Relaxed structures: Ti4AuAsN2

Films of Ti4AuAsN2 with (11-20) faces were cut to different thicknesses. Each has the bulk's composition, and bare surfaces. Indices refer to the conventional cell of the ordered crystal (P-6m2). The in-plane lattice was held at the bulk's, and all atoms relaxed.

Ti4AuAsN2 (P-6m2), relaxed in r2SCAN+D3(BJ)-ATM:
{"group": "P-6m2", "cell": {"a": 3.095, "c": 12.514}, "sites": [["As", "1b", 0, 0, 0.5], ["Au", "1e", "2/3", "1/3", 0], ["N", "2h", "1/3", "2/3", 0.2614], ["Ti", "2g", 0, 0, 0.1755], ["Ti", "2i", "2/3", "1/3", 0.3526]]}

The (11-20) surface of Ti4AuAsN2 (P-6m2), 4.6 Å film, relaxed in r2SCAN:
24
Lattice="12.544 0 0 0 5.3776 0 0 0 16.0662" pbc="T T F"
As 6.272 1.206 6.093
Au 0 2.512 6.393
Ti 2.271 0.722 6.623
Ti 10.273 0.722 6.623
Ti 4.287 2.762 6.553
Ti 8.257 2.762 6.553
N 3.312 4.491 6.603
N 9.232 4.491 6.603
Ti 4.58 0.084 8.033
Ti 7.964 0.084 8.033
N 3.276 1.792 8.033
N 9.268 1.792 8.033
As 6.272 3.511 8.033
Ti 2.132 3.614 8.033
Ti 10.412 3.614 8.033
Au 0 5.322 8.033
Ti 2.271 0.722 9.444
Ti 10.273 0.722 9.444
Ti 4.287 2.762 9.514
Ti 8.257 2.762 9.514
N 3.312 4.491 9.463
N 9.232 4.491 9.463
Au 0 2.512 9.674
As 6.272 1.206 9.973

The (11-20) surface of Ti4AuAsN2 (P-6m2), 4.6 Å film, relaxed in PBEsol:
24
Lattice="12.5473 0 0 0 5.313 0 0 0 16.0662" pbc="T T F"
As 6.274 1.178 6.175
Au 0 2.534 6.461
Ti 2.255 0.712 6.638
Ti 10.293 0.712 6.638
Ti 4.278 2.729 6.575
Ti 8.27 2.729 6.575
N 3.308 4.44 6.598
N 9.239 4.44 6.598
Ti 4.56 0.073 8.033
Ti 7.987 0.073 8.033
N 3.268 1.756 8.033
N 9.28 1.756 8.033
As 6.274 3.444 8.033
Ti 2.135 3.555 8.033
Ti 10.412 3.555 8.033
Au 0 5.281 8.033
Ti 2.255 0.712 9.429
Ti 10.293 0.712 9.429
Ti 4.278 2.729 9.492
Ti 8.27 2.729 9.492
N 3.308 4.44 9.468
N 9.239 4.44 9.468
Au 0 2.534 9.605
As 6.274 1.178 9.892

The (11-20) surface of Ti4AuAsN2 (P-6m2), 6.1 Å film, relaxed in r2SCAN:
32
Lattice="12.544 0 0 0 5.3776 0 0 0 17.5993" pbc="T T F"
As 6.272 1.18 6.004
Ti 4.368 2.804 6.52
Ti 8.176 2.804 6.52
Ti 2.314 0.729 6.588
Ti 10.23 0.729 6.588
N 3.336 4.484 6.605
N 9.208 4.484 6.605
Au 0 2.353 7.248
Au 0 5.085 7.465
As 6.272 3.613 7.932
Ti 4.532 0.076 7.992
Ti 8.012 0.076 7.992
N 3.387 1.858 7.976
N 9.157 1.858 7.976
Ti 2.266 3.653 8.135
Ti 10.278 3.653 8.135
Ti 2.266 0.964 9.464
Ti 10.278 0.964 9.464
Ti 4.532 2.765 9.608
Ti 8.012 2.765 9.608
N 3.387 4.547 9.624
N 9.157 4.547 9.624
As 6.272 0.925 9.667
Au 0 2.396 10.135
Au 0 5.042 10.351
N 3.336 1.795 10.995
N 9.208 1.795 10.995
Ti 2.314 3.418 11.011
Ti 10.23 3.418 11.011
Ti 4.368 0.115 11.08
Ti 8.176 0.115 11.08
As 6.272 3.869 11.595

The (11-20) surface of Ti4AuAsN2 (P-6m2), 6.1 Å film, relaxed in PBEsol:
32
Lattice="12.5473 0 0 0 5.313 0 0 0 17.5993" pbc="T T F"
As 6.274 1.159 6.144
Ti 4.347 2.774 6.549
Ti 8.2 2.774 6.549
Ti 2.302 0.738 6.606
Ti 10.245 0.738 6.606
N 3.319 4.436 6.609
N 9.229 4.436 6.609
Au 0 2.324 7.25
Au 0 5.02 7.498
As 6.274 3.558 7.938
Ti 4.511 0.073 8.003
Ti 8.037 0.073 8.003
N 3.364 1.83 7.991
N 9.183 1.83 7.991
Ti 2.254 3.599 8.132
Ti 10.293 3.599 8.132
Ti 2.254 0.943 9.467
Ti 10.293 0.943 9.467
Ti 4.511 2.73 9.597
Ti 8.037 2.73 9.597
N 3.364 4.486 9.609
N 9.183 4.486 9.609
As 6.274 0.902 9.661
Au 0 2.364 10.101
Au 0 4.981 10.35
Ti 4.347 0.117 11.05
Ti 8.2 0.117 11.05
N 3.319 1.78 10.99
N 9.229 1.78 10.99
Ti 2.302 3.395 10.993
Ti 10.245 3.395 10.993
As 6.274 3.816 11.456

The (11-20) surface of Ti4AuAsN2 (P-6m2), 7.7 Å film, relaxed in r2SCAN:
40
Lattice="12.544 0 0 0 5.3776 0 0 0 19.1324" pbc="T T F"
As 6.272 1.334 6.083
Au 0 2.662 6.426
Ti 4.189 2.784 6.485
Ti 8.355 2.784 6.485
N 3.203 4.488 6.578
N 9.341 4.488 6.578
Ti 2.12 0.717 6.653
Ti 10.424 0.717 6.653
As 6.272 3.529 7.836
Ti 4.48 0.03 7.911
Ti 8.064 0.03 7.911
N 3.271 1.786 7.985
N 9.273 1.786 7.985
Ti 2.174 3.568 8.105
Ti 10.37 3.568 8.105
Au 0 5.294 8.123
Ti 2.305 0.883 9.566
As 6.272 0.864 9.566
Ti 10.239 0.883 9.566
Au 0 2.534 9.566
Ti 4.44 2.666 9.566
Ti 8.104 2.666 9.566
N 3.372 4.482 9.566
N 9.172 4.482 9.566
Ti 2.174 3.568 11.027
Ti 10.37 3.568 11.027
Au 0 5.294 11.01
N 3.271 1.786 11.147
N 9.273 1.786 11.147
Ti 4.48 0.03 11.221
Ti 8.064 0.03 11.221
As 6.272 3.529 11.297
Ti 2.12 0.717 12.479
Ti 10.424 0.717 12.479
Ti 4.189 2.784 12.647
Ti 8.355 2.784 12.647
N 3.203 4.488 12.554
N 9.341 4.488 12.554
Au 0 2.662 12.706
As 6.272 1.334 13.05

The (11-20) surface of Ti4AuAsN2 (P-6m2), 7.7 Å film, relaxed in PBEsol:
40
Lattice="12.5473 0 0 0 5.313 0 0 0 19.1324" pbc="T T F"
As 6.274 1.263 6.168
Au 0 2.657 6.518
Ti 4.217 2.753 6.529
Ti 8.33 2.753 6.529
N 3.209 4.433 6.593
N 9.338 4.433 6.593
Ti 2.121 0.711 6.68
Ti 10.427 0.711 6.68
Ti 4.47 0.033 7.939
Ti 8.077 0.033 7.939
As 6.274 3.486 7.874
N 3.271 1.764 7.999
N 9.277 1.764 7.999
Ti 2.178 3.523 8.106
Ti 10.369 3.523 8.106
Au 0 5.239 8.133
Ti 2.3 0.87 9.566
As 6.274 0.856 9.566
Ti 10.248 0.87 9.566
Au 0 2.517 9.566
Ti 4.422 2.636 9.566
Ti 8.125 2.636 9.566
N 3.359 4.429 9.566
N 9.188 4.429 9.566
Ti 2.178 3.523 11.026
Ti 10.369 3.523 11.026
Au 0 5.239 11
N 3.271 1.764 11.133
N 9.277 1.764 11.133
Ti 4.47 0.033 11.193
Ti 8.077 0.033 11.193
As 6.274 3.486 11.258
Ti 2.121 0.711 12.452
Ti 10.427 0.711 12.452
N 3.209 4.433 12.539
N 9.338 4.433 12.539
Au 0 2.657 12.614
Ti 4.217 2.753 12.603
Ti 8.33 2.753 12.603
As 6.274 1.263 12.965

The (11-20) surface of Ti4AuAsN2 (P-6m2), 7.7 Å film, relaxed in r2SCAN+D3(BJ)-ATM:
40
Lattice="12.5141 0 0 0 5.3601 0 0 0 19.1324" pbc="T T F"
As 6.257 1.313 6.093
Au 0 2.666 6.432
Ti 4.185 2.775 6.491
Ti 8.329 2.775 6.491
N 3.194 4.474 6.582
N 9.32 4.474 6.582
Ti 2.109 0.717 6.658
Ti 10.405 0.717 6.658
As 6.257 3.517 7.846
Ti 4.471 0.031 7.915
Ti 8.043 0.031 7.915
N 3.264 1.781 7.988
N 9.25 1.781 7.988
Ti 2.167 3.556 8.108
Ti 10.347 3.556 8.108
Au 0 5.273 8.129
Ti 2.297 0.879 9.566
As 6.257 0.86 9.566
Ti 10.217 0.879 9.566
Au 0 2.524 9.566
Ti 4.43 2.658 9.566
Ti 8.084 2.658 9.566
N 3.363 4.467 9.566
N 9.151 4.467 9.566
Ti 2.167 3.556 11.025
Ti 10.347 3.556 11.025
Au 0 5.273 11.003
N 3.264 1.781 11.144
N 9.25 1.781 11.144
Ti 4.471 0.031 11.217
Ti 8.043 0.031 11.217
As 6.257 3.517 11.286
Ti 2.109 0.717 12.474
Ti 10.405 0.717 12.474
Ti 4.185 2.775 12.641
Ti 8.329 2.775 12.641
N 3.194 4.474 12.551
N 9.32 4.474 12.551
Au 0 2.666 12.7
As 6.257 1.313 13.039
